Relaxed structures: Y6InGaN8

A uniaxial stress strained Y6InGaN8 along [010]. Positive strain is tensile. Indices refer to the conventional cell of the ordered crystal (C2/m). On the hexagonal axes of the simpler crystal in which In and Ga aren't told apart, [010] is of the type <11-20>. The atoms and the rest of the lattice relaxed, so that the only stress is the imposed one.

Y6InGaN8 (C2/m), -1.6% uniaxial strain along [010], relaxed in LDA (VASP):
{"group": "C2/m", "cell": {"a": 21.591, "b": 3.318, "c": 5.871, "beta": 95.6}, "sites": [["Ga", "2a", 0, 0, 0], ["In", "2d", 0, 0.5, 0.5], ["N", "4i", 0.0553, 0.5, 0.1708], ["N", "4i", 0.0586, 0, 0.6876], ["N", "4i", 0.184, 0.5, 0.5563], ["N", "4i", 0.1853, 0, 0.062], ["Y", "4i", 0.1189, 0.5, 0.8706], ["Y", "4i", 0.119, 0, 0.3681], ["Y", "4i", 0.2499, 0, 0.7499]]}

Y6InGaN8 (C2/m), -0.8% uniaxial strain along [010], relaxed in LDA (VASP):
{"group": "C2/m", "cell": {"a": 21.542, "b": 3.345, "c": 5.854, "beta": 95.38}, "sites": [["Ga", "2a", 0, 0, 0], ["In", "2d", 0, 0.5, 0.5], ["N", "4i", 0.0556, 0.5, 0.1739], ["N", "4i", 0.0582, 0, 0.6916], ["N", "4i", 0.184, 0.5, 0.5577], ["N", "4i", 0.1853, 0, 0.0632], ["Y", "4i", 0.1189, 0.5, 0.8725], ["Y", "4i", 0.1189, 0, 0.3698], ["Y", "4i", 0.2499, 0, 0.7499]]}

Y6InGaN8 (C2/m), +0.8% uniaxial strain along [010], relaxed in LDA (VASP):
{"group": "C2/m", "cell": {"a": 21.458, "b": 3.399, "c": 5.819, "beta": 94.84}, "sites": [["Ga", "2a", 0, 0, 0], ["In", "2d", 0, 0.5, 0.5], ["N", "4i", 0.0565, 0.5, 0.1813], ["N", "4i", 0.0574, 0, 0.7005], ["N", "4i", 0.1839, 0.5, 0.5608], ["N", "4i", 0.1853, 0, 0.0659], ["Y", "4i", 0.1188, 0.5, 0.8769], ["Y", "4i", 0.1189, 0, 0.3741], ["Y", "4i", 0.2499, 0, 0.75]]}

Y6InGaN8 (C2/m), +1.6% uniaxial strain along [010], relaxed in LDA (VASP):
{"group": "C2/m", "cell": {"a": 21.424, "b": 3.426, "c": 5.802, "beta": 94.51}, "sites": [["Ga", "2a", 0, 0, 0], ["In", "2d", 0, 0.5, 0.5], ["N", "4i", 0.057, 0.5, 0.1857], ["N", "4i", 0.057, 0, 0.7054], ["N", "4i", 0.184, 0.5, 0.5626], ["N", "4i", 0.1853, 0, 0.0674], ["Y", "4i", 0.1188, 0.5, 0.8796], ["Y", "4i", 0.119, 0, 0.3767], ["Y", "4i", 0.2499, 0, 0.7501]]}

Y6InGaN8 (C2/m), +1.6% uniaxial strain along [010], other dimensions held, relaxed in LDA (VASP):
{"group": "C2/m", "cell": {"a": 21.498, "b": 3.426, "c": 5.836, "beta": 95.13}, "sites": [["Ga", "2a", 0, 0, 0], ["In", "2d", 0, 0.5, 0.5], ["N", "4i", 0.0566, 0.5, 0.1816], ["N", "4i", 0.0575, 0, 0.7004], ["N", "4i", 0.184, 0.5, 0.5608], ["N", "4i", 0.1853, 0, 0.0659], ["Y", "4i", 0.1187, 0.5, 0.8767], ["Y", "4i", 0.119, 0, 0.3738], ["Y", "4i", 0.2499, 0, 0.7501]]}
